Relaxed structures: Ru2NiCu

Films of Ru2NiCu with (11-20) faces were cut to different thicknesses. Each has the bulk's composition, and bare surfaces. The in-plane lattice was held at the bulk's, and all atoms relaxed.

The (11-20) surface of Ru2NiCu (R-3m), 3.9 Å film, relaxed in PBEsol (Quantum ESPRESSO):
12
Lattice="8.544 -0.0005 0 -0.7893 4.4288 0 0 0 15.5988" pbc="T T F"
Ni 4.272 0 6.629
Ru 2.009 1.064 6.626
Cu -0.395 2.214 6.563
Ru 5.745 3.365 6.626
Cu 0 0 7.799
Ru 6.139 1.147 7.799
Ni 3.877 2.214 7.799
Ru 1.616 3.282 7.799
Ni 4.272 0 8.97
Ru 2.009 1.064 8.972
Cu -0.395 2.214 9.035
Ru 5.745 3.365 8.972

The (11-20) surface of Ru2NiCu (R-3m), 5.2 Å film, relaxed in PBEsol (Quantum ESPRESSO):
16
Lattice="8.544 -0.0005 0 -0.7893 4.4288 0 0 0 16.8982" pbc="T T F"
Cu -0.395 2.214 6.596
Ni 4.272 0 6.665
Ru 2.026 1.069 6.66
Ru 5.729 3.36 6.66
Cu 0 0 7.75
Ru 6.165 1.124 7.728
Ni 3.877 2.214 7.742
Ru 1.59 3.304 7.728
Cu -0.395 2.214 9.148
Ni 4.272 0 9.157
Ru 1.985 1.09 9.17
Ru 5.77 3.339 9.17
Ru 6.124 1.145 10.238
Ni 3.877 2.214 10.233
Ru 1.631 3.283 10.238
Cu 0 0 10.302

The (11-20) surface of Ru2NiCu (R-3m), 6.5 Å film, relaxed in PBEsol (Quantum ESPRESSO):
20
Lattice="8.544 -0.0005 0 -0.7893 4.4288 0 0 0 18.1976" pbc="T T F"
Ru 2.005 1.085 6.645
Cu -0.395 2.214 6.582
Ru 5.749 3.344 6.645
Ni 4.272 0 6.671
Ru 6.157 1.123 7.735
Ru 1.597 3.305 7.735
Cu 0 0 7.781
Ni 3.877 2.214 7.81
Ni 4.272 0 9.099
Ru 1.995 1.122 9.099
Cu -0.395 2.214 9.099
Ru 5.76 3.306 9.099
Cu 0 0 10.417
Ni 3.877 2.214 10.388
Ru 6.157 1.123 10.462
Ru 1.597 3.305 10.462
Ni 4.272 0 11.526
Ru 2.005 1.085 11.552
Cu -0.395 2.214 11.616
Ru 5.749 3.344 11.552

The (11-20) surface of Ru2NiCu (R-3m), 7.8 Å film, relaxed in PBEsol (Quantum ESPRESSO):
24
Lattice="8.544 -0.0005 0 -0.7893 4.4288 0 0 0 19.497" pbc="T T F"
Cu -0.395 2.214 6.582
Ni 4.272 0 6.68
Ru 2.016 1.09 6.667
Ru 5.738 3.338 6.667
Ru 6.164 1.131 7.695
Ru 1.591 3.297 7.695
Cu 0 0 7.777
Ni 3.877 2.214 7.848
Ni 4.272 0 9.107
Cu -0.395 2.214 9.106
Ru 1.99 1.104 9.151
Ru 5.764 3.325 9.151
Ru 6.159 1.11 10.346
Ru 1.596 3.318 10.346
Cu 0 0 10.391
Ni 3.877 2.214 10.39
Ni 4.272 0 11.649
Cu -0.395 2.214 11.72
Ru 1.986 1.083 11.802
Ru 5.769 3.345 11.802
Ru 6.133 1.124 12.83
Ni 3.877 2.214 12.817
Ru 1.622 3.305 12.83
Cu 0 0 12.915
